Crystal record: IrAsS (Pca21)

IrAsS was built from IrSbS (Pca21) by replacing Sb by As.

r2SCAN: meta-GGA DFT, gave the structure
HSE06: hybrid DFT, at the r2SCAN geometry
PBEsol: plane-wave DFT, relaxed for itself

Computing times, on virtual CPUs of a shared AMD EPYC server
Method | k-points | One run
r2SCAN | 4×4×4 | 77 s on 1 CPU
PBEsol | 4×4×4 | 37 s on 1 CPU
HSE06 | 3×3×3 | 1.8 min on 1 CPU
DD-r2SCANH | 3×3×3 | 65 s on 2 CPUs
One run is the wall time to compute the 12-atom cell from scratch, at fixed geometry with those k-points, plus any analysis of its bands, orbitals and charges, which differs between methods. One run of DD-r2SCANH leaves out the run for its permittivity.

Spin-orbit coupling is left out of the properties listed below, though the crystal holds Ir. The formation energy's elemental references include the S8 molecule. For the thermal conductivity, force constants were fitted to randomly displaced supercells, with k-meshes of their own, for the phonons' Boltzmann equation with three-phonon, four-phonon and isotope scattering. The crystal is perfect, ordered and at its 0 K volume, and conduction and scattering by electrons are left out. With r2SCAN or PBEsol, half of about 90 measured crystals came within a fifth and nine in ten within a factor of 2, not counting the softest and most anharmonic, for which no value is given. A learned potential lacks long-range dipole forces, and is typically 10 to 25% from DFT.

{"space_group": "Pca21 (No. 29)", "abc_angstrom": [5.812, 5.816, 5.807], "angles": [90, 90, 90], "sites": [["S", "4a", 0.3871, 0.1355, 0.3847], ["As", "4a", 0.3833, 0.6335, 0.1138], ["Ir", "4a", 0.0015, 0.2459, 0.4976]]}

Method | Band gap (eV) | Formation energy (eV/atom) | Volume per atom (Å³) | Mean lattice thermal conductivity at 300 K (W/(m K))
r2SCAN | 1.67 | −0.719 | 16.35 | 34.6
HSE06 | 2.24 | n/a | n/a | n/a
PBEsol | 1.26 | −0.661 | 16.05 | 39.0

In r2SCAN the gap is indirect; the valence edge is mainly S p, As p and Ir d; the conduction edge is mainly S p and As p.

At 0 K, r2SCAN finds no imaginary vibration at the zone centre.